Relaxed structures: CaMoO4

In CaMoO4, every O atom was replaced by S or Se. Each began in the structure of CaMoO4, and the atoms and the lattice relaxed within its symmetry.

CaMoO4 (I41/a), relaxed in PBEsol (VASP):
{"group": "I4_1/a", "origin": 2, "cell": {"a": 5.21, "c": 11.306}, "sites": [["Ca", "4b", 0, 0.25, 0.625], ["Mo", "4a", 0, 0.25, 0.125], ["O", "16f", 0.1523, 0.4927, 0.2107]]}

CaMoS4 (I41/a), relaxed in LDA (GPAW):
{"group": "I4_1/a", "origin": 2, "cell": {"a": 6.04, "c": 14.603}, "sites": [["Ca", "4a", 0, 0.25, 0.125], ["Mo", "4b", 0, 0.25, 0.625], ["S", "16f", 0.1339, 0.0196, 0.293]]}
